Relaxed structures: PtTe2

In PtTe2, one Pt atom in 9 was replaced by Be, Er or Lu. All runs used one cell of 27 atoms, in which the atoms and the lattice relaxed.

Be substituting for Pt in PtTe2 (P-3m1), 1 in 9, relaxed in PBEsol:
{"group": "R-3m", "cell": {"a": 12.038, "c": 15.52}, "sites": [["Be", "3a", 0, 0, 0], ["Pt", "6c", 0, 0, 0.3331], ["Pt", "18f", 0, 0.3321, 0], ["Te", "18h", 0.1078, 0.2156, 0.9127], ["Te", "18h", 0.1101, 0.5551, 0.2469], ["Te", "18h", 0.1109, 0.5554, 0.9119]]}

Be substituting for Pt in PtTe2 (P-3m1), 1 in 9, relaxed in HSE06:
{"group": "R-3m", "cell": {"a": 12.022, "c": 16.281}, "sites": [["Be", "3a", 0, 0, 0], ["Pt", "6c", 0, 0, 0.3318], ["Pt", "18f", 0, 0.3323, 0], ["Te", "18h", 0.1084, 0.2167, 0.9164], ["Te", "18h", 0.1104, 0.5552, 0.9158], ["Te", "18h", 0.1105, 0.5553, 0.2521]]}

Lu substituting for Pt in PtTe2 (P-3m1), 1 in 9, relaxed in PBEsol:
27
Lattice="0.0221 6.9952 5.3859 -6.0691 3.4785 -5.3859 -6.0566 -3.4968 5.3622" pbc="T T T"
Te -6.077 7.823 -1.689
Te -10.057 1.258 -1.457
Te -6.115 1.189 -1.369
Te -8.099 4.708 -1.4
Te -4.048 4.684 -1.367
Te -1.971 1.106 -1.221
Pt -8.114 0.026 0.014
Pt -4.114 0.032 0.028
Pt -6.088 3.532 -0.029
Pt -2.037 3.513 0.001
Pt -4.054 7.006 0.001
Lu -5.802 10.035 0.001
Te -8.113 2.381 1.338
Te -4.075 2.374 1.36
Te -6.091 5.852 1.35
Te -6.088 1.212 4.004
Te -8.092 4.696 4.014
Te -4.075 4.712 4.026
Pt -4.041 0.074 5.336
Pt -6.084 3.534 5.393
Pt -2.035 3.536 5.35
Te -6.042 -1.244 6.585
Te -8.103 2.343 6.731
Te -4.042 2.386 6.733
Te -2.131 5.835 6.821
Te -6.097 5.864 6.764
Te -9.806 5.67 7.053
